Relaxed structures: Ti3AuH3

One point defect at a time was put into Ti3AuH3: Au vacancy; Ti-on-Au antisite; C interstitial. The perfect cell has 28 atoms. Its lattice was held, and the atoms relaxed.

Ti3AuH3 (Pm-3n), relaxed in r2SCAN:
{"group": "Pm-3n", "cell": {"a": 5.27}, "sites": [["Au", "2a", 0, 0, 0], ["H", "6d", 0, 0.25, 0.5], ["Ti", "6c", 0, 0.5, 0.25]]}

Ti3AuH3 (Pm-3n), relaxed in PBEsol:
{"group": "Pm-3n", "cell": {"a": 5.232}, "sites": [["Au", "2a", 0, 0, 0], ["H", "6d", 0, 0.25, 0.5], ["Ti", "6c", 0, 0.5, 0.25]]}

A neutral Au vacancy in Ti3AuH3 (Pm-3n), 28-atom cell, relaxed in r2SCAN:
{"group": "Fm-3", "cell": {"a": 10.54}, "sites": [["Au", "4b", 0, 0, 0.5], ["Au", "8c", 0.25, 0.25, 0.25], ["H", "48h", 0, 0.1164, 0.2235], ["Ti", "48h", 0, 0.2319, 0.3712]]}

A neutral Au vacancy in Ti3AuH3 (Pm-3n), 28-atom cell, relaxed in PBEsol:
{"group": "Fm-3", "cell": {"a": 10.463}, "sites": [["Au", "4b", 0, 0, 0.5], ["Au", "8c", 0.25, 0.25, 0.25], ["H", "48h", 0, 0.1179, 0.2271], ["Ti", "48h", 0, 0.2345, 0.3718]]}

A neutral Ti-on-Au antisite in Ti3AuH3 (Pm-3n), 28-atom cell, relaxed in r2SCAN:
{"group": "Fm-3", "cell": {"a": 10.54}, "sites": [["Au", "4b", 0, 0, 0.5], ["Au", "8c", 0.25, 0.25, 0.25], ["H", "48h", 0, 0.1246, 0.2538], ["Ti", "4a", 0, 0, 0], ["Ti", "48h", 0, 0.2438, 0.1252]]}

A neutral Ti-on-Au antisite in Ti3AuH3 (Pm-3n), 28-atom cell, relaxed in PBEsol:
{"group": "Fm-3", "cell": {"a": 10.463}, "sites": [["Au", "4b", 0, 0, 0.5], ["Au", "8c", 0.25, 0.25, 0.25], ["H", "48h", 0, 0.1245, 0.2517], ["Ti", "4a", 0, 0, 0], ["Ti", "48h", 0, 0.2457, 0.125]]}

A neutral C interstitial in Ti3AuH3 (Pm-3n), 28-atom cell, relaxed in r2SCAN:
29
Lattice="5.2699 0 5.2699 0 5.2699 5.2699 0 -5.2699 5.2699" pbc="T T T"
Ti 1.316 0.134 2.707
Ti 0.001 -2.557 3.767
H 2.64 -0.013 3.985
H 1.293 -2.594 5.158
H 1.204 2.505 5.176
Ti 2.643 -1.31 5.316
Ti 2.646 1.323 5.266
H 2.572 0.02 6.591
C 1.067 3.61 7.286
H 0 -1.345 7.813
H 5.217 1.328 7.829
Au 2.648 -2.595 7.871
Ti 3.912 -0.012 7.877
H 0.019 1.267 7.893
Ti 1.327 -0.068 7.98
Au 2.767 2.482 7.954
H 5.186 -0.706 9.009
Ti 5.231 2.646 9.106
H 2.668 -0.128 9.333
H 3.844 2.61 10.347
H 3.88 -2.505 10.423
Au 5.176 -5.191 10.482
Ti 2.532 1.293 10.557
Au 5.245 -0.015 10.669
Ti 2.356 -1.357 10.785
Ti 5.233 -2.65 11.75
Ti 5.067 2.452 11.699
H 2.641 0.076 11.934
Ti 3.984 -0.018 13.217

A neutral C interstitial in Ti3AuH3 (Pm-3n), 28-atom cell, relaxed in PBEsol:
29
Lattice="5.2316 0 5.2316 0 5.2316 5.2316 0 -5.2316 5.2316" pbc="T T T"
Ti 1.316 0.143 2.699
Ti 0.005 -2.534 3.737
H 2.633 -0.006 3.966
H 1.278 -2.585 5.119
H 1.19 2.484 5.145
Ti 2.624 1.317 5.236
Ti 2.607 -1.299 5.277
H 2.557 0.021 6.548
C 1.059 3.586 7.229
H 0.003 -1.334 7.748
Au 2.62 -2.576 7.819
Ti 3.891 -0.024 7.823
H 0.022 1.263 7.83
H 5.169 1.314 7.762
Ti 1.321 -0.064 7.923
Au 2.742 2.466 7.9
H 5.177 -0.699 8.934
Ti 5.196 2.622 9.036
H 2.651 -0.135 9.265
H 3.805 2.596 10.249
H 3.852 -2.481 10.337
Au 5.142 -5.165 10.414
Ti 2.515 1.281 10.481
Au 5.198 -0.019 10.594
Ti 2.339 -1.346 10.713
Ti 5.014 2.435 11.61
Ti 5.19 -2.633 11.662
H 2.628 0.078 11.854
Ti 3.959 -0.016 13.127
